Computed properties of V3WGe8 (Immm)

This crystal was derived from MoGe2 (I4/mmm) by replacing 75% of the Mo by V in an ordered pattern, then replacing Mo by W.

The geometry is from r2SCAN (VASP, 500 eV cutoff) under symmetry constraints. Values from PBEsol (GPAW) and the machine-learned potential PET-OMat-S follow a separate relaxation.

Computing times, on virtual CPUs of a shared Intel Xeon server
Method | k-points | One run
r2SCAN (VASP) | 8×8×8 | not given
r2SCAN (GPAW) | 8×8×8 | 6.4 min on 8 CPUs
PBEsol (GPAW) | 8×8×8 | 2.6 min on 8 CPUs
PET-OMat-S | n/a | under 1 s on 1 CPU
One run is the wall time to compute the 12-atom cell from scratch, at fixed geometry with those k-points, plus any analysis of its bands, orbitals and charges, which differs between methods.

The density of states is a broadened average over interpolated bands, and can be 20% or more from the value at the Fermi level itself.

Property | r2SCAN | PBEsol | PET-OMat-S
Formation energy (eV/atom) | −0.045 | −0.198 | −0.074
Volume per atom (Å³) | 14.62 | 14.49 | 15.07
Bulk modulus (GPa) | n/a | n/a | 140
Density of states within 0.4 eV of E_F (states/eV per atom) | 0.39 | 0.41 | n/a

It has no band gap in r2SCAN, and the states at the Fermi level are mainly V d.

At 0 K, PET-OMat-S finds no imaginary vibration in a supercell of 24 atoms.

The crystal is orthorhombic (Immm). Its primitive cell in POSCAR format:
V3WGe8
1.0
-3.2776 3.2776 0
1.6366 4.9143 -4.0856
-1.6366 -4.9143 -4.0856
Ge V W
8 3 1
Direct
0.25 0.9086 0.4086
0.5032 0.1589 0.1653
0.75 0.4128 0.9128
0.9968 0.6653 0.6589
0.75 0.0872 0.5872
0.9968 0.3411 0.3347
0.25 0.5914 0.0914
0.5032 0.8347 0.8411
0.0002 0.9998 0.0002
0.4998 0.5002 0.4998
0.75 0.75 0.25
0.25 0.25 0.75